Crystal record: BaAu2TiTe4 (I222)

BaAu2TiTe4 was derived from BaAu2GeTe4 (I222) by replacing Ge by Ti.

How was it computed?
We optimised the atoms and lattice with plane-wave r2SCAN in our DFT code, keeping the symmetry. For comparison we relaxed it with the hybrid HSE06 (our DFT code), PBEsol (our DFT code) and the machine-learned potential PET-MAD-S 1.6.

Computing times, on virtual CPUs of a shared AMD EPYC server
Method | k-points | One run
r2SCAN (our DFT code) | 7×7×7 | 3.9 min on 1 CPU
PBEsol (our DFT code) | 7×7×7 | 2.6 min on 1 CPU
mTASK (VASP) | 7×7×7 | not given
r2SCAN+SOC (our DFT code) | 7×7×7 | 2 min on 4 CPUs
HSE06 (our DFT code) | 7×7×7 | 56 s on 16 CPUs
PET-MAD-S 1.6 | n/a | under 1 s on 1 CPU
One run is the wall time to compute the 8-atom cell from scratch, at fixed geometry with those k-points, plus any analysis of its bands, orbitals and charges, which differs between methods.

A machine-learned potential finds that this structure, once disturbed, distorts and gains at least 21 meV per atom. Spin-orbit coupling is left out of the properties listed below, though the crystal holds Te.

What does the calculation predict?
Property | r2SCAN | HSE06 | PBEsol | PET-MAD-S 1.6
Band gap (eV) | 0.78 | 1.33 | 0.30 | n/a
Formation energy (eV/atom) | −0.787 | −0.782 | −0.601 | −0.802
Volume per atom (Å³) | 33.98 | 34.07 | 31.31 | 33.02
Harmonic-mean electron mass (m_e) | n/a | 0.801 | 0.579 | n/a
Harmonic-mean hole mass (m_e) | 0.46 | 0.44 | 0.27 | n/a
Highest TO phonon at Γ (cm⁻¹) | 279 | 286 | 278 | 274

In r2SCAN the gap is nearly direct; the valence edge is mainly Te p, Au s and Au d; the conduction edge is mainly Ti d. Local-orbital LDA in the program SIESTA has no result, as it relaxes the parent to another structure.

What is known of its stability?
At 0 K, r2SCAN finds no imaginary vibration at the zone centre, though PBEsol finds a vibration that is very soft or unstable.

Where are the atoms?
The crystal is orthorhombic, I222 (No. 23), with a = 6.918 Å, b = 8.742 Å, c = 8.990 Å. Its sites are Ti 2c (0, 0, 1/2); Te 8k (0.298, 0.315, 0.173); Ba 2a (0, 0, 0); Au 4j (0, 1/2, 0.156). Ba has 8 Te at 3.63 to 3.78 Å; Ti has 4 Te at 2.64 Å.